Relaxed structures: NaLuO2

Films of NaLuO2 with (001) faces were cut to different thicknesses. Each has the bulk's composition, and bare surfaces. Indices refer to the conventional cell of the ordered crystal (I41/amd). The in-plane lattice was held at the bulk's, and all atoms relaxed.

The (001) surface of NaLuO2 (I41/amd), 5.0 Å film, relaxed in PBE (VASP):
8
Lattice="4.5316 0 0 0 4.5316 0 0 0 16.0957" pbc="T T F"
O 0 0 6.505
Na 0 2.266 6.637
Lu 2.266 0 6.865
O 2.266 2.266 7.128
O 2.266 0 8.968
Lu 2.266 2.266 9.231
Na 0 0 9.459
O 0 2.266 9.591

The (001) surface of NaLuO2 (I41/amd), 7.5 Å film, relaxed in PBE (VASP):
12
Lattice="4.5316 0 0 0 4.5316 0 0 0 18.6088" pbc="T T F"
O 0 0 6.536
Na 0 2.266 6.462
Lu 2.266 0 6.866
O 2.266 2.266 7.082
O 2.266 0 8.957
Na 0 0 9.304
Lu 2.266 2.266 9.304
O 0 2.266 9.652
O 2.266 2.266 11.527
Lu 0 2.266 11.743
O 0 0 12.073
Na 2.266 0 12.147

The (001) surface of NaLuO2 (I41/amd), 10.1 Å film, relaxed in PBE (VASP):
16
Lattice="4.5316 0 0 0 4.5316 0 0 0 21.1219" pbc="T T F"
O 0 0 6.536
Na 0 2.266 6.466
Lu 2.266 0 6.845
O 2.266 2.266 7.05
O 2.266 0 8.945
Na 0 0 9.137
Lu 2.266 2.266 9.296
O 0 2.266 9.629
O 2.266 2.266 11.493
Lu 0 2.266 11.826
Na 2.266 0 11.985
O 0 0 12.177
O 0 2.266 14.072
Lu 0 0 14.277
O 2.266 0 14.586
Na 2.266 2.266 14.656
